Relaxed structures: Ti3MnFe2

Hydrostatic pressure was applied to Ti3MnFe2. The atoms and the lattice relaxed at each pressure.

Ti3MnFe2 (P4/mmm), at 2 GPa, spin-polarized, relaxed in r2SCAN:
{"group": "P4/mmm", "cell": {"a": 2.938, "c": 8.873}, "sites": [["Fe", "2h", 0.5, 0.5, 0.1639], ["Mn", "1d", 0.5, 0.5, 0.5], ["Ti", "1a", 0, 0, 0], ["Ti", "2g", 0, 0, 0.331]]}

Ti3MnFe2 (P4/mmm), at 2 GPa, spin-polarized, relaxed in PBEsol:
{"group": "P4/mmm", "cell": {"a": 2.913, "c": 8.754}, "sites": [["Fe", "2h", 0.5, 0.5, 0.1645], ["Mn", "1d", 0.5, 0.5, 0.5], ["Ti", "1a", 0, 0, 0], ["Ti", "2g", 0, 0, 0.3338]]}

Ti3MnFe2 (P4/mmm), at 4 GPa, spin-polarized, relaxed in r2SCAN:
{"group": "P4/mmm", "cell": {"a": 2.928, "c": 8.839}, "sites": [["Fe", "2h", 0.5, 0.5, 0.164], ["Mn", "1d", 0.5, 0.5, 0.5], ["Ti", "1a", 0, 0, 0], ["Ti", "2g", 0, 0, 0.3314]]}

Ti3MnFe2 (P4/mmm), at 4 GPa, spin-polarized, relaxed in PBEsol:
{"group": "P4/mmm", "cell": {"a": 2.904, "c": 8.727}, "sites": [["Fe", "2h", 0.5, 0.5, 0.1645], ["Mn", "1d", 0.5, 0.5, 0.5], ["Ti", "1a", 0, 0, 0], ["Ti", "2g", 0, 0, 0.3339]]}

Ti3MnFe2 (P4/mmm), at 8 GPa, spin-polarized, relaxed in r2SCAN:
{"group": "P4/mmm", "cell": {"a": 2.91, "c": 8.774}, "sites": [["Fe", "2h", 0.5, 0.5, 0.1641], ["Mn", "1d", 0.5, 0.5, 0.5], ["Ti", "1a", 0, 0, 0], ["Ti", "2g", 0, 0, 0.3319]]}

Ti3MnFe2 (P4/mmm), at 8 GPa, spin-polarized, relaxed in PBEsol:
{"group": "P4/mmm", "cell": {"a": 2.887, "c": 8.677}, "sites": [["Fe", "2h", 0.5, 0.5, 0.1645], ["Mn", "1d", 0.5, 0.5, 0.5], ["Ti", "1a", 0, 0, 0], ["Ti", "2g", 0, 0, 0.334]]}

Ti3MnFe2 (P4/mmm), at 8 GPa, spin-polarized, relaxed in HSEsol:
{"group": "P4/mmm", "cell": {"a": 2.874, "c": 8.751}, "sites": [["Fe", "2h", 0.5, 0.5, 0.163], ["Mn", "1d", 0.5, 0.5, 0.5], ["Ti", "1a", 0, 0, 0], ["Ti", "2g", 0, 0, 0.3298]]}

Ti3MnFe2 (P4/mmm), at 8 GPa, spin-polarized, relaxed in HSE06:
{"group": "P4/mmm", "cell": {"a": 2.9, "c": 8.834}, "sites": [["Fe", "2h", 0.5, 0.5, 0.1629], ["Mn", "1d", 0.5, 0.5, 0.5], ["Ti", "1a", 0, 0, 0], ["Ti", "2g", 0, 0, 0.3293]]}
